Relaxed structures: GaS

The crystal structure of GaS was changed from P-6m2 to P63/mmc, wurtzite or NiAs type. The composition was held, and the atoms and the lattice relaxed within each structure's symmetry.

GaS (P-6m2), relaxed in r2SCAN+D3(BJ) (VASP):
{"group": "P-6m2", "cell": {"a": 3.576, "c": 15.486}, "sites": [["Ga", "2g", 0, 0, 0.0786], ["Ga", "2i", "2/3", "1/3", 0.4214], ["S", "2h", "1/3", "2/3", 0.3523], ["S", "2i", "2/3", "1/3", 0.1477]]}

GaS (P-6m2), relaxed in optB88-vdW (SIESTA):
{"group": "P-6m2", "cell": {"a": 3.649, "c": 15.456}, "sites": [["Ga", "2g", 0, 0, 0.0799], ["Ga", "2i", "2/3", "1/3", 0.4201], ["S", "2h", "1/3", "2/3", 0.3482], ["S", "2i", "2/3", "1/3", 0.1517]]}

GaS (P63/mmc), started as P63/mmc, relaxed in optB88-vdW (SIESTA):
{"group": "P6_3/mmc", "cell": {"a": 3.645, "c": 15.512}, "sites": [["Ga", "4f", "1/3", "2/3", 0.1704], ["S", "4f", "1/3", "2/3", 0.5986]]}

GaS (P63/mmc), started as wurtzite, unstable to distortion according to a learned potential, relaxed in r2SCAN+D3(BJ) (VASP):
{"group": "P6_3/mmc", "cell": {"a": 4.365, "c": 5.066}, "sites": [["Ga", "2d", "1/3", "2/3", 0.75], ["S", "2c", "1/3", "2/3", 0.25]]}

GaS (P63/mmc), started as wurtzite, unstable to distortion according to a learned potential, relaxed in PBE+D3(BJ) (GPAW):
{"group": "P6_3/mmc", "cell": {"a": 4.398, "c": 5.1}, "sites": [["Ga", "2d", "1/3", "2/3", 0.75], ["S", "2c", "1/3", "2/3", 0.25]]}

GaS (P63/mmc), started as wurtzite, unstable to distortion according to a learned potential, relaxed in optB88-vdW (SIESTA):
{"group": "P6_3/mmc", "cell": {"a": 4.509, "c": 5.22}, "sites": [["Ga", "2d", "1/3", "2/3", 0.75], ["S", "2c", "1/3", "2/3", 0.25]]}

GaS (P63/mmc), started as NiAs type, unstable to distortion according to a learned potential, relaxed in optB88-vdW (SIESTA):
{"group": "P6_3/mmc", "cell": {"a": 3.678, "c": 6.59}, "sites": [["Ga", "2a", 0, 0, 0], ["S", "2c", "1/3", "2/3", 0.25]]}
